Crystal record: Ba3CaIr2O8 (P-3m1)

Ba3CaIr2O8 was modelled from Ba3CaCo2O8 (P-3m1) by replacing Co by Ir.

Structure relaxed by r2SCAN in the program VASP. Also run on that structure: MS-B86bl (VASP). Relaxed separately: PBEsol (VASP) and the machine-learned potential MACE-MPA-0.

Computing times, on virtual CPUs of a shared Intel Xeon server
Method | k-points | One run
r2SCAN (VASP) | 6×6×4 | not given
r2SCAN (GPAW) | 6×6×4 | 9.9 min on 8 CPUs
PBEsol (VASP) | 6×6×4 | not given
MS-B86bl (VASP) | 6×6×4 | not given
HSE06 (VASP) | 6×6×4 | not given
MACE-MPA-0 | n/a | under 1 s on 1 CPU
One run is the wall time to compute the 14-atom cell from scratch, at fixed geometry with those k-points, plus any analysis of its bands, orbitals and charges, which differs between methods. HSE06 (VASP) takes its exact exchange from every second k-point along each axis.

A machine-learned potential finds that this structure, once disturbed, distorts and gains at least 188 meV per atom. r2SCAN tends to overstate a metal's moments. r2SCAN often misses the gap of magnetic compounds like this one. MS-B86bl is a meta-GGA “made simple”, meant for molecules on metals. The density of states is a broadened average over interpolated bands, and can be 20% or more from the value at the Fermi level itself. The spins were started parallel, and another order may lie lower.

The crystal is trigonal, P-3m1 (No. 164), with a = 5.814 Å, c = 7.953 Å. Its sites are O 2d (1/3, 2/3, 0.049), 6i (0.3589, 0.1794, 0.329); Ca 1b (0, 0, 1/2); Ir 2d (2/3, 1/3, 0.179); Ba 1a (0, 0, 0), 2d (1/3, 2/3, 0.374).

At 0 K, MACE-MPA-0 finds it unstable, with imaginary vibration at the zone centre (down to 128i cm⁻¹).

Property | Method and value
Formation energy (eV/atom) | r2SCAN gives −1.938
Spin moment per atom (μB) | r2SCAN gives 0.14, PBEsol gives 0.02, MS-B86bl gives 0.12
Volume per atom (Å³) | r2SCAN gives 16.63, MACE-MPA-0 gives 17.23
Density of states within 0.4 eV of E_F (states/eV per atom) | r2SCAN gives 0.22, PBEsol gives 0.40, MS-B86bl gives 0.27

It has no band gap in r2SCAN, and the states at the Fermi level are mainly Ir d and O p.